Computed properties of Mn6RuPd (P-6m2)

This crystal was modelled from Mn6RuNi (P-6m2; itself made from Mn3Ir by substitution) by replacing Ni by Pd.

Structure relaxed by PBEsol in the program VASP. Relaxed separately: the machine-learned potential SevenNet-l3i5.

Computing times, on virtual CPUs of a shared server
Method | k-points | One run
PBEsol (VASP) | 9×9×10 | not given
rSCAN (Quantum ESPRESSO) | 9×9×10 | 11 min on 8 CPUs
SevenNet-l3i5 | n/a | under 1 s on 1 CPU
One run is the wall time to compute the 8-atom cell from scratch, at fixed geometry with those k-points, plus any analysis of its bands, orbitals and charges, which differs between methods.

The properties listed below are for a state with no moment on Mn. The formation energy's elemental references include antiferromagnetic fcc Mn. The density of states is a broadened average over interpolated bands, and can be 20% or more from the value at the Fermi level itself.

Method | Formation energy (eV/atom) | Volume per atom (Å³) | Bulk modulus (GPa) | Density of states at E_F (states/eV per atom)
PBEsol | −0.014 | 11.27 | n/a | 1.09
SevenNet-l3i5 | −0.034 | 11.73 | 350 | n/a

It has no band gap in PBEsol, and the states at the Fermi level are mainly Mn d.

At 0 K, SevenNet-l3i5 finds no imaginary vibration in a supercell of 64 atoms.

The crystal is hexagonal (P-6m2). Its primitive cell in POSCAR format:
Mn6RuPd
1.0
5.1126 0 0
-2.5563 4.4276 0
0 0 3.9832
Mn Pd Ru
6 1 1
Direct
0.1542 0.3084 0.5
0.6916 0.8458 0.5
0.1542 0.8458 0.5
0.8462 0.6923 0
0.3077 0.1538 0
0.8462 0.1538 0
0.6667 0.3333 0.5
0.3333 0.6667 0